Relaxed structures: Cu5Si

One point defect at a time was put into Cu5Si: Cu vacancy (site 1 of 5); Si-on-Cu antisite (site 3 of 5). The perfect cell has 36 atoms. Its lattice was held, and the atoms relaxed.

Cu5Si (Cm), relaxed in r2SCAN:
{"group": "Cm", "cell": {"a": 9.3, "b": 2.617, "c": 5.942, "beta": 105.93}, "sites": [["Cu", "2a", 0.0019, 0, 0.0041], ["Cu", "2a", 0.0456, 0, 0.6047], ["Cu", "2a", 0.166, 0.5, 0.3366], ["Cu", "2a", 0.3259, 0, 0.6773], ["Cu", "2a", 0.3805, 0, 0.2664], ["Si", "2a", 0.2138, 0.5, 0.9385]]}

Cu5Si (Cm), relaxed in PBEsol:
{"group": "Cm", "cell": {"a": 9.268, "b": 2.612, "c": 5.924, "beta": 105.89}, "sites": [["Cu", "2a", 0.0008, 0, 0.0039], ["Cu", "2a", 0.0462, 0, 0.6053], ["Cu", "2a", 0.1656, 0.5, 0.3361], ["Cu", "2a", 0.3263, 0, 0.6759], ["Cu", "2a", 0.3808, 0, 0.2677], ["Si", "2a", 0.2139, 0.5, 0.9388]]}

Cu5Si (Cm), relaxed in r2SCAN+D3(BJ):
{"group": "Cm", "cell": {"a": 9.231, "b": 2.595, "c": 5.898, "beta": 105.98}, "sites": [["Cu", "2a", 0.0017, 0, 0.0042], ["Cu", "2a", 0.0457, 0, 0.6048], ["Cu", "2a", 0.1659, 0.5, 0.3368], ["Cu", "2a", 0.3262, 0, 0.677], ["Cu", "2a", 0.3804, 0, 0.2664], ["Si", "2a", 0.2138, 0.5, 0.9384]]}

A neutral Cu vacancy (site 1 of 5) in Cu5Si (Cm), 36-atom cell, relaxed in r2SCAN:
35
Lattice="3.0208 3.926 5.713 -3.0208 3.926 -5.713 -9.2998 0 0.0025" pbc="T T T"
Si -9.73 3.926 -5.356
Cu -6.589 3.926 -3.861
Cu -4.076 3.926 -3.52
Cu -8.736 2.596 -3.43
Cu -8.736 5.256 -3.43
Cu -5.652 2.615 -1.928
Cu -10.298 3.926 -1.929
Cu -5.652 5.237 -1.928
Cu -7.779 1.278 -1.477
Cu -3.108 2.623 -1.543
Cu -7.758 3.926 -1.512
Cu -3.108 5.229 -1.543
Cu -7.779 6.574 -1.477
Cu -4.648 1.321 -0.019
Cu -0.023 2.622 -0.017
Cu -4.681 3.926 -0.026
Cu -0.023 5.23 -0.017
Cu -4.648 6.532 -0.019
Si -2.055 1.282 0.346
Si -2.104 3.926 0.347
Si -2.055 6.57 0.346
Si -6.76 2.596 0.351
Si -6.76 5.256 0.351
Cu -8.212 1.285 1.809
Cu -3.554 2.619 1.836
Cu -3.554 5.233 1.836
Cu -8.212 6.567 1.809
Cu -8.196 3.926 1.863
Cu -1.063 2.611 2.249
Cu -1.063 5.241 2.249
Cu -5.721 3.926 2.269
Cu -7.261 2.64 3.835
Cu -2.621 3.926 3.79
Cu -7.261 5.212 3.835
Cu -0.079 3.926 4.192

A neutral Cu vacancy (site 1 of 5) in Cu5Si (Cm), 36-atom cell, relaxed in PBEsol:
35
Lattice="3.0122 3.9175 5.6976 -3.0122 3.9175 -5.6976 -9.2677 0 -0.0004" pbc="T T T"
Si -9.704 3.918 -5.345
Cu -6.571 3.918 -3.846
Cu -4.068 3.918 -3.507
Cu -8.712 2.59 -3.426
Cu -8.712 5.245 -3.426
Cu -5.631 2.609 -1.921
Cu -10.262 3.918 -1.929
Cu -5.631 5.227 -1.921
Cu -7.755 1.274 -1.478
Cu -3.097 2.617 -1.545
Cu -7.732 3.918 -1.518
Cu -3.097 5.218 -1.545
Cu -7.755 6.561 -1.478
Cu -4.624 1.317 -0.018
Cu -0.016 2.618 -0.018
Cu -4.653 3.918 -0.026
Cu -0.016 5.217 -0.018
Cu -4.624 6.518 -0.018
Si -2.041 1.277 0.343
Si -6.735 2.594 0.347
Si -2.097 3.918 0.344
Si -6.735 5.241 0.347
Si -2.041 6.558 0.343
Cu -8.191 1.282 1.802
Cu -3.545 2.612 1.838
Cu -3.545 5.223 1.838
Cu -8.191 6.553 1.802
Cu -8.172 3.918 1.86
Cu -1.062 2.606 2.241
Cu -1.062 5.229 2.241
Cu -5.703 3.918 2.258
Cu -7.233 2.635 3.82
Cu -2.609 3.918 3.782
Cu -7.233 5.2 3.82
Cu -0.077 3.918 4.174

A neutral Cu vacancy (site 1 of 5) in Cu5Si (Cm), 36-atom cell, relaxed in r2SCAN+D3(BJ):
35
Lattice="2.996 3.8922 5.668 -2.996 3.8922 -5.668 -9.2308 0 0.0063" pbc="T T T"
Si -9.658 3.892 -5.309
Cu -6.54 3.892 -3.829
Cu -4.044 3.892 -3.49
Cu -8.671 2.574 -3.401
Cu -8.671 5.211 -3.401
Cu -5.609 2.592 -1.913
Cu -10.221 3.892 -1.914
Cu -5.609 5.193 -1.913
Cu -7.724 1.265 -1.457
Cu -3.081 2.599 -1.529
Cu -7.699 3.892 -1.498
Cu -3.081 5.185 -1.529
Cu -7.724 6.52 -1.457
Cu -4.613 1.308 -0.018
Cu -0.022 2.598 -0.018
Cu -4.641 3.892 -0.026
Cu -0.022 5.186 -0.018
Cu -4.613 6.476 -0.018
Si -2.035 1.269 0.344
Si -2.088 3.892 0.345
Si -2.035 6.516 0.344
Si -6.708 2.576 0.353
Si -6.708 5.208 0.353
Cu -8.158 1.273 1.795
Cu -3.531 2.596 1.825
Cu -3.531 5.189 1.825
Cu -8.158 6.511 1.795
Cu -8.139 3.892 1.853
Cu -1.057 2.59 2.233
Cu -1.057 5.194 2.233
Cu -5.678 3.892 2.252
Cu -7.206 2.62 3.808
Cu -2.606 3.892 3.761
Cu -7.206 5.165 3.808
Cu -0.08 3.892 4.16

A neutral Si-on-Cu antisite (site 3 of 5) in Cu5Si (Cm), 36-atom cell, relaxed in r2SCAN:
36
Lattice="3.0208 3.926 5.713 -3.0208 3.926 -5.713 -9.2998 0 0.0025" pbc="T T T"
Si -9.774 3.926 -5.369
Cu -6.572 3.926 -3.892
Cu -8.737 2.624 -3.483
Cu -4.089 3.926 -3.464
Cu -8.737 5.228 -3.483
Cu -10.278 1.315 -1.881
Cu -5.645 2.613 -1.948
Cu -10.275 3.926 -1.889
Cu -5.645 5.239 -1.948
Cu -10.278 6.537 -1.881
Cu -7.761 1.304 -1.555
Cu -7.74 3.926 -1.563
Cu -7.761 6.548 -1.555
Cu -3.115 2.629 -1.523
Cu -3.115 5.223 -1.523
Cu -9.273 0 0.002
Cu -4.655 1.309 -0.039
Cu -9.245 2.643 0.025
Cu -4.689 3.926 -0.03
Cu -9.245 5.209 0.025
Cu -4.655 6.543 -0.039
Si -6.738 2.604 0.303
Si -2.119 3.926 0.327
Si -6.738 5.248 0.303
Si -2.062 1.324 0.357
Si -2.062 6.528 0.357
Cu -3.574 2.628 1.836
Cu -3.574 5.224 1.836
Cu -8.198 1.313 1.882
Cu -8.198 6.539 1.882
Si 1.01 3.926 2.014
Cu -5.801 3.926 2.218
Cu -1.079 2.621 2.256
Cu -1.079 5.231 2.256
Cu -2.622 3.926 3.789
Cu -0.078 3.926 4.216

A neutral Si-on-Cu antisite (site 3 of 5) in Cu5Si (Cm), 36-atom cell, relaxed in PBEsol:
36
Lattice="3.0122 3.9175 5.6976 -3.0122 3.9175 -5.6976 -9.2677 0 -0.0004" pbc="T T T"
Si -9.74 3.918 -5.359
Cu -6.56 3.918 -3.873
Cu -8.715 2.618 -3.476
Cu -4.082 3.918 -3.459
Cu -8.715 5.217 -3.476
Cu -10.242 1.313 -1.878
Cu -5.623 2.608 -1.942
Cu -10.236 3.918 -1.882
Cu -5.623 5.227 -1.942
Cu -10.242 6.522 -1.878
Cu -7.736 1.3 -1.561
Cu -7.716 3.918 -1.563
Cu -7.736 6.536 -1.561
Cu -3.103 2.622 -1.526
Cu -3.103 5.213 -1.526
Cu -4.629 1.306 -0.037
Cu -9.204 2.634 0.023
Cu -4.66 3.918 -0.032
Cu -9.204 5.201 0.023
Cu -4.629 6.529 -0.037
Si -6.708 2.595 0.296
Si -2.106 3.918 0.327
Si -6.708 5.24 0.296
Si -2.057 1.32 0.356
Si -2.057 6.515 0.356
Cu -3.568 2.623 1.836
Cu -3.568 5.212 1.836
Cu -8.176 1.306 1.88
Cu -8.176 6.529 1.88
Si 0.996 3.918 2.014
Cu -1.08 2.612 2.248
Cu -5.785 3.918 2.205
Cu -1.08 5.223 2.248
Cu -2.609 3.918 3.778
Cu -0.08 3.918 4.199
Cu -6.222 3.918 5.695

A neutral Si-on-Cu antisite (site 3 of 5) in Cu5Si (Cm), 36-atom cell, relaxed in r2SCAN+D3(BJ):
36
Lattice="2.996 3.8922 5.668 -2.996 3.8922 -5.668 -9.2308 0 0.0063" pbc="T T T"
Si -9.698 3.892 -5.323
Cu -6.526 3.892 -3.858
Cu -8.672 2.601 -3.452
Cu -8.672 5.184 -3.452
Cu -4.058 3.892 -3.435
Cu -10.2 1.303 -1.865
Cu -5.602 2.591 -1.931
Cu -10.197 3.892 -1.873
Cu -5.602 5.193 -1.931
Cu -10.2 6.481 -1.865
Cu -7.701 1.293 -1.538
Cu -3.09 2.605 -1.51
Cu -7.682 3.892 -1.547
Cu -3.09 5.179 -1.51
Cu -7.701 6.491 -1.538
Cu -9.204 0 0.005
Cu -4.619 1.297 -0.037
Cu -9.179 2.619 0.027
Cu -4.651 3.892 -0.028
Cu -9.179 5.165 0.027
Cu -4.619 6.487 -0.037
Si -6.688 2.583 0.306
Si -2.101 3.892 0.328
Si -6.688 5.202 0.306
Si -2.049 1.311 0.356
Si -2.049 6.473 0.356
Cu -3.551 2.605 1.825
Cu -3.551 5.179 1.825
Cu -8.141 1.303 1.87
Cu -8.141 6.481 1.87
Si 1.003 3.892 1.992
Cu -1.072 2.599 2.239
Cu -5.754 3.892 2.205
Cu -1.072 5.186 2.239
Cu -2.604 3.892 3.759
Cu -0.078 3.892 4.183
